Crystal record: Tl2GeI4 (I4/mmm)

Tl2GeI4 was built from Cs2GeI4 (I4/mmm) by replacing Cs by Tl.

Method
We optimised the atoms and lattice with plane-wave PBEsol in VASP, keeping the symmetry. We then ran G0W0@HSE06 (VASP) on the result. For comparison we relaxed it with the machine-learned potential PET-OMAD-S.

Computing times, on virtual CPUs of a shared Intel Xeon server
Method | k-points | One run
PBEsol (VASP) | 5×5×5 | 2.2 min on 1 CPU
r2SCAN (VASP) | 5×5×5 | 2.4 min on 2 CPUs
HLE17 (VASP) | 5×5×5 | 8.6 min on 1 CPU
HSE06 (VASP) | 3×3×3 | 1.9 min on 16 CPUs
G0W0@HSE06 (VASP) | 2×2×2 | 16 min on 16 CPUs
evGW0@r2SCAN (VASP) | 2×2×2 | 9.7 min on 16 CPUs
PET-OMAD-S | n/a | under 1 s on 1 CPU
One run is the wall time to compute the 7-atom cell from scratch, at fixed geometry with those k-points, plus any analysis of its bands, orbitals and charges, which differs between methods.

A machine-learned potential finds that this structure, once disturbed, distorts and gains at least 30 meV per atom. The G0W0@HSE06 gap is rough, as its basis and k-mesh aren't fully converged. Spin-orbit coupling is left out of the properties listed below, though the crystal holds I and Tl. The formation energy's elemental references include the I2 molecule.

Structure
The crystal is tetragonal, I4/mmm (No. 139), with a = 5.696 Å, c = 17.021 Å. Its sites are Ge 2a (0, 0, 0); I 4c (0, 1/2, 0), 4e (0, 0, 0.1728); Tl 4e (0, 0, 0.3649). Ge has 6 I at 2.85 to 2.94 Å.

Stability
At 0 K, PBEsol finds it unstable, with imaginary vibration at the zone centre (down to 27i cm⁻¹).

Properties
Method | Band gap (eV) | Formation energy (eV/atom) | Volume per atom (Å³) | Highest TO phonon at Γ (cm⁻¹)
PBEsol | 0.63 | −0.595 | 39.44 | 111
G0W0@HSE06 | 1.24 | n/a | n/a | n/a
PET-OMAD-S | n/a | −0.555 | 39.43 | 99

In PBEsol the gap is direct; the valence edge is mainly I p and Ge s; the conduction edge is mainly Ge p. The self-consistent evGW0@r2SCAN in the program VASP gives a band gap of 1.14 eV. Local-orbital PBEsol in the program SIESTA disagrees on the formation energy, giving −0.812 eV/atom.